Computed properties of MnSnNAs (P3m1)

This crystal was derived from MnSnNSb (P3m1; itself made from GaN by substitution) by replacing Sb by As.

How was it computed?
Structure relaxed by PBEsol in the program VASP.

Computing times, on virtual CPUs of a shared server
Method | k-points | One run
PBEsol (VASP) | 12×12×5 | 3.7 min on 2 CPUs
One run is the wall time to compute the 4-atom cell from scratch, at fixed geometry with those k-points, plus any analysis of its bands, orbitals and charges, which differs between methods.

A machine-learned potential finds that this structure, once disturbed, distorts and gains at least 23 meV per atom. The density of states is a broadened average over interpolated bands, and can be 20% or more from the value at the Fermi level itself. The formation energy's elemental references include antiferromagnetic fcc Mn. The Fermi velocity is from interpolated bands, which at times puts it 10 to 20% too low. The spins were started parallel, and another order may lie lower.

Where are the atoms?
data_MnSnNAs
_symmetry_space_group_name_H-M 'P3m1'
_symmetry_Int_Tables_number 156
_cell_length_a 3.406
_cell_length_b 3.406
_cell_length_c 7.066
_cell_angle_alpha 90
_cell_angle_beta 90
_cell_angle_gamma 120
loop_
_atom_site_label
_atom_site_fract_x
_atom_site_fract_y
_atom_site_fract_z
N1 0 0 0.3307
Mn1 0 0 0.0645
Sn1 0.3333 0.6667 0.4701
As1 0.3333 0.6667 0.8847

What is known of its stability?
In PBEsol it is unstable against its elements.

What does the calculation predict?
Formation energy (eV/atom): PBEsol gives 0.125
Spin moment per atom (μB): PBEsol gives 0.67
Volume per atom (Å³): PBEsol gives 17.75
Density of states at E_F (states/eV per atom): PBEsol gives 0.45
Mean Fermi velocity (10⁵ m/s): PBEsol gives 2.9

It has no band gap in PBEsol, and the states at the Fermi level are mainly Mn d. The machine-learned potential MACE-MPA-0 has no result, as it relaxes the crystal to another structure.